Relaxed structures: MgZn3O4

A uniaxial stress strained MgZn3O4 along [001]. Positive strain is tensile. Indices refer to the conventional cell of the ordered crystal (Cm). On the hexagonal axes of the simpler crystal in which Mg and Zn aren't told apart, [001] is of the type <10-10>. The atoms and the rest of the lattice relaxed, so that the only stress is the imposed one.

MgZn3O4 (Cm), +1% uniaxial strain along [001], relaxed in PBE (GPAW):
{"group": "Cm", "cell": {"a": 11.957, "b": 3.28, "c": 5.736, "beta": 118.66}, "sites": [["Mg", "2a", 0.2522, 0.5, 0.0839], ["O", "2a", 0.0582, 0, 0.393], ["O", "2a", 0.0618, 0.5, 0.8958], ["O", "2a", 0.3083, 0.5, 0.4723], ["O", "2a", 0.3086, 0, 0.9759], ["Zn", "2a", 0, 0.5, 0.1637], ["Zn", "2a", 0.2508, 0, 0.5865], ["Zn", "2a", 0.4995, 0.5, 0.6683]]}

MgZn3O4 (Cm), +2% uniaxial strain along [001], relaxed in PBE (GPAW):
{"group": "Cm", "cell": {"a": 11.955, "b": 3.267, "c": 5.792, "beta": 118.98}, "sites": [["Mg", "2a", 0.2526, 0.5, 0.4204], ["O", "2a", 0.0576, 0, 0.7214], ["O", "2a", 0.0615, 0.5, 0.2261], ["O", "2a", 0.3079, 0.5, 0.1451], ["O", "2a", 0.3083, 0, 0.6425], ["Zn", "2a", 0.0005, 0.5, 0.8375], ["Zn", "2a", 0.2511, 0, 0.9146], ["Zn", "2a", 0.4999, 0.5, 0.3317]]}

MgZn3O4 (Cm), +3% uniaxial strain along [001], relaxed in PBE (GPAW):
{"group": "Cm", "cell": {"a": 11.951, "b": 3.255, "c": 5.849, "beta": 119.3}, "sites": [["Mg", "2a", 0.2531, 0.5, 0.4204], ["O", "2a", 0.0571, 0, 0.7195], ["O", "2a", 0.0612, 0.5, 0.2245], ["O", "2a", 0.3074, 0.5, 0.1458], ["O", "2a", 0.3079, 0, 0.6435], ["Zn", "2a", 0.0002, 0, 0.3327], ["Zn", "2a", 0.001, 0.5, 0.8389], ["Zn", "2a", 0.2514, 0, 0.9141]]}

MgZn3O4 (Cm), +3% uniaxial strain along [001], other dimensions held, relaxed in PBE (GPAW):
{"group": "Cm", "cell": {"a": 12.039, "b": 3.293, "c": 5.849, "beta": 119.06}, "sites": [["Mg", "2a", 0.2527, 0.5, 0.0849], ["O", "2a", 0.0576, 0, 0.3939], ["O", "2a", 0.0612, 0.5, 0.8968], ["O", "2a", 0.3079, 0.5, 0.4707], ["O", "2a", 0.3083, 0, 0.9738], ["Zn", "2a", 0.0006, 0.5, 0.1635], ["Zn", "2a", 0.2512, 0, 0.5878], ["Zn", "2a", 0.4999, 0.5, 0.668]]}
